Relaxed structures: In2SbBi

In a sheet of In2SbBi, one Bi atom in 6 (site 2 of 3) was replaced by Si, Ge or Sn. All runs used one cell of 24 atoms, in which the atoms and the in-plane lattice relaxed.

A sheet of In2SbBi, relaxed in PBEsol:
24
Lattice="-4.7705 4.7705 0 -4.7705 -4.7705 0 0 0 26.2465" pbc="T T F"
Sb -2.385 -2.385 6.357
Sb -2.385 2.385 6.357
In -4.77 -2.385 8.073
In -7.156 0 8.073
In -2.385 0 8.073
In -4.77 2.385 8.073
Sb -4.77 0 9.92
Sb 0 0 9.92
Bi -2.385 -2.385 11.103
Bi -2.385 2.385 11.103
In -4.77 -2.385 13.042
In -7.156 0 13.042
In -2.385 0 13.042
In -4.77 2.385 13.042
Bi -4.77 0 15.014
Bi 0 0 15.014
Bi -2.385 -2.385 16.197
Bi -2.385 2.385 16.197
In -4.77 -2.385 18.178
In -7.156 0 18.178
In -2.385 0 18.178
In -4.77 2.385 18.178
Sb -4.77 0 19.902
Sb 0 0 19.902

Si substituting for Bi (site 2 of 3) in a sheet of In2SbBi, 1 in 6, relaxed in PBEsol:
24
Lattice="-4.7383 4.7383 0 -4.7383 -4.7383 0 0 0 26.2465" pbc="T T F"
Sb -2.369 -2.369 6.409
Sb -2.369 2.369 6.409
In -4.738 -2.366 8.146
In -7.104 0 8.146
In -2.372 0 8.146
In -4.738 2.366 8.146
Sb 0 0 10.018
Sb -4.738 0 10.065
Bi -2.369 -2.369 11.156
Bi -2.369 2.369 11.156
In -4.738 -2.485 13.168
In -7.223 0 13.168
In -2.253 0 13.168
In -4.738 2.485 13.168
Si 0 0 14.879
Bi -4.738 0 15.029
Bi -2.369 -2.369 16.038
Bi -2.369 2.369 16.038
In -4.738 -2.414 18.036
In -7.152 0 18.036
In -2.325 0 18.036
In -4.738 2.414 18.036
Sb -4.738 0 19.726
Sb 0 0 19.833

Ge substituting for Bi (site 2 of 3) in a sheet of In2SbBi, 1 in 6, relaxed in PBEsol:
24
Lattice="-4.7419 4.7419 0 -4.7419 -4.7419 0 0 0 26.2465" pbc="T T F"
Sb -2.371 -2.371 6.401
Sb -2.371 2.371 6.401
In -4.742 -2.368 8.136
In -7.11 0 8.136
In -2.374 0 8.136
In -4.742 2.368 8.136
Sb 0 0 10.014
Sb -4.742 0 10.051
Bi -2.371 -2.371 11.139
Bi -2.371 2.371 11.139
In -4.742 -2.48 13.154
In -7.222 0 13.154
In -2.262 0 13.154
In -4.742 2.48 13.154
Bi -4.742 0 15.009
Ge 0 0 14.966
Bi -2.371 -2.371 16.049
Bi -2.371 2.371 16.049
In -4.742 -2.403 18.049
In -7.145 0 18.049
In -2.339 0 18.049
In -4.742 2.403 18.049
Sb -4.742 0 19.752
Sb 0 0 19.829

Sn substituting for Bi (site 2 of 3) in a sheet of In2SbBi, 1 in 6, relaxed in PBEsol:
24
Lattice="-4.7658 4.7658 0 -4.7658 -4.7658 0 0 0 26.2465" pbc="T T F"
Sb -2.383 -2.383 6.396
Sb -2.383 2.383 6.396
In -4.766 -2.378 8.122
In -7.143 0 8.122
In -2.388 0 8.122
In -4.766 2.378 8.122
Sb -4.766 0 10.002
Sb 0 0 9.996
Bi -2.383 -2.383 11.111
Bi -2.383 2.383 11.111
In -4.766 -2.458 13.098
In -7.224 0 13.098
In -2.308 0 13.098
In -4.766 2.458 13.098
Bi -4.766 0 14.966
Sn 0 0 15.212
Bi -2.383 -2.383 16.079
Bi -2.383 2.383 16.079
In -4.766 -2.382 18.08
In -7.147 0 18.08
In -2.384 0 18.08
In -4.766 2.382 18.08
Sb -4.766 0 19.81
Sb 0 0 19.798
